Relaxed structures: HfCo4Al8

Biaxial strain was applied to HfCo4Al8 in the (110) plane. Positive strain is tensile. Indices refer to the conventional cell of the ordered crystal (I4/mmm). The atoms and the rest of the lattice relaxed, so that the only stress is the imposed one.

HfCo4Al8 (I4/mmm), +1.5% biaxial strain in the (110) plane, relaxed in PBEsol (VASP):
{"group": "Fmmm", "cell": {"a": 5.084, "b": 11.696, "c": 11.976}, "sites": [["Al", "16m", 0, 0.1105, 0.39], ["Al", "16m", 0, 0.1671, 0.1678], ["Co", "8d", 0.25, 0, 0.25], ["Co", "8e", 0.25, 0.25, 0], ["Hf", "4a", 0, 0, 0]]}

HfCo4Al8 (I4/mmm), +3% biaxial strain in the (110) plane, relaxed in PBEsol (VASP):
{"group": "Fmmm", "cell": {"a": 5.159, "b": 11.595, "c": 12.153}, "sites": [["Al", "16m", 0, 0.1111, 0.3898], ["Al", "16m", 0, 0.1662, 0.1679], ["Co", "8d", 0.25, 0, 0.25], ["Co", "8e", 0.25, 0.25, 0], ["Hf", "4a", 0, 0, 0]]}

HfCo4Al8 (I4/mmm), +4.5% biaxial strain in the (110) plane, relaxed in PBEsol (VASP):
{"group": "Fmmm", "cell": {"a": 5.234, "b": 11.499, "c": 12.33}, "sites": [["Al", "16m", 0, 0.1118, 0.3896], ["Al", "16m", 0, 0.1652, 0.168], ["Co", "8d", 0.25, 0, 0.25], ["Co", "8e", 0.25, 0.25, 0], ["Hf", "4a", 0, 0, 0]]}

HfCo4Al8 (I4/mmm), +4.5% biaxial strain in the (110) plane, other dimensions held, relaxed in PBEsol (VASP):
{"group": "Fmmm", "cell": {"a": 5.234, "b": 11.799, "c": 12.33}, "sites": [["Al", "16m", 0, 0.1114, 0.3895], ["Al", "16m", 0, 0.1655, 0.1672], ["Co", "8d", 0.25, 0, 0.25], ["Co", "8e", 0.25, 0.25, 0], ["Hf", "4a", 0, 0, 0]]}
